Computed properties of Ta5Al3 (I4/mcm)

Ta5Al3 was modelled from Ta5Ga3 (I4/mcm) by replacing Ga by Al.

VASP relaxed the cell in r2SCAN, with PBE PAW potentials (Al, Ta_pv), a 450 eV cutoff, Gaussian smearing of 0.1 eV. That geometry also served for SG4 (VASP). A copy was also relaxed with PBEsol (VASP) and the machine-learned potential PET-MAD-S 1.6.

Computing times, on virtual CPUs of a shared Intel Xeon server
Method | k-points | One run
r2SCAN (VASP) | 6×6×6 | not given
r2SCAN (GPAW) | 6×6×6 | 12 min on 8 CPUs
PBEsol (VASP) | 6×6×6 | not given
SG4 (VASP) | 6×6×6 | not given
PET-MAD-S 1.6 | n/a | under 1 s on 1 CPU
One run is the wall time to compute the 16-atom cell from scratch, at fixed geometry with those k-points, plus any analysis of its bands, orbitals and charges, which differs between methods.

SG4 is a GGA for solids, built on the semiclassical atom's expansion to fourth order. The density of states is a broadened average over interpolated bands, and can be 20% or more from the value at the Fermi level itself. A review of the runs doubts the density of states, as the average over energy may be far from the value at the Fermi level itself, and can even change the other way.

The crystal is tetragonal, I4/mcm (No. 140), with a = 10.316 Å, c = 5.098 Å. Its sites are Al 4a (0, 0, 1/4), 8h (0.3340, 0.1660, 0); Ta 4b (0, 1/2, 1/4), 16k (0.0750, 0.2221, 0).

At 0 K, PET-MAD-S 1.6 finds no imaginary vibration at the zone centre.

Method | Formation energy (eV/atom) | Volume per atom (Å³) | Bulk modulus (GPa) | Density of states within 0.4 eV of E_F (states/eV per atom)
r2SCAN | −0.266 | 16.95 | n/a | 0.61
PBEsol | −0.198 | 16.71 | n/a | 0.67
PET-MAD-S 1.6 | −0.282 | 16.88 | 170 | n/a
SG4 | n/a | n/a | n/a | 0.67

It has no band gap in r2SCAN, and the states at the Fermi level are mainly Ta d.